Relaxed structures: K2TaNbO6

Shear strain was applied to K2TaNbO6 between [001] and [100]. The strain is the decrease of the right angle between them, in hundredths of a radian. Only the atoms relaxed in the strained cells.

K2TaNbO6 (P4/mmm), +1.8% shear strain between [001] and [100], relaxed in PBEsol (VASP):
{"group": "P2/m", "cell": {"a": 3.988, "b": 3.988, "c": 7.976, "beta": 91.03}, "sites": [["K", "2m", 0, 0, 0.7488], ["Nb", "1h", 0.5, 0.5, 0.5], ["O", "1b", 0, 0.5, 0], ["O", "1d", 0.5, 0, 0], ["O", "1f", 0, 0.5, 0.5], ["O", "1g", 0.5, 0, 0.5], ["O", "2n", 0.4999, 0.5, 0.7497], ["Ta", "1e", 0.5, 0.5, 0]]}

K2TaNbO6 (P4/mmm), +3.6% shear strain between [001] and [100], relaxed in PBEsol (VASP):
{"group": "P2/m", "cell": {"a": 3.988, "b": 3.988, "c": 7.977, "beta": 92.06}, "sites": [["K", "2m", 0, 0, 0.7488], ["Nb", "1h", 0.5, 0.5, 0.5], ["O", "1b", 0, 0.5, 0], ["O", "1d", 0.5, 0, 0], ["O", "1f", 0, 0.5, 0.5], ["O", "1g", 0.5, 0, 0.5], ["O", "2n", 0.4998, 0.5, 0.7497], ["Ta", "1e", 0.5, 0.5, 0]]}

K2TaNbO6 (P4/mmm), +5.4% shear strain between [001] and [100], relaxed in PBEsol (VASP):
{"group": "P2/m", "cell": {"a": 3.989, "b": 3.988, "c": 7.979, "beta": 93.09}, "sites": [["K", "2m", 0, 0, 0.7488], ["Nb", "1h", 0.5, 0.5, 0.5], ["O", "1b", 0, 0.5, 0], ["O", "1d", 0.5, 0, 0], ["O", "1f", 0, 0.5, 0.5], ["O", "1g", 0.5, 0, 0.5], ["O", "2n", 0.4997, 0.5, 0.7497], ["Ta", "1e", 0.5, 0.5, 0]]}
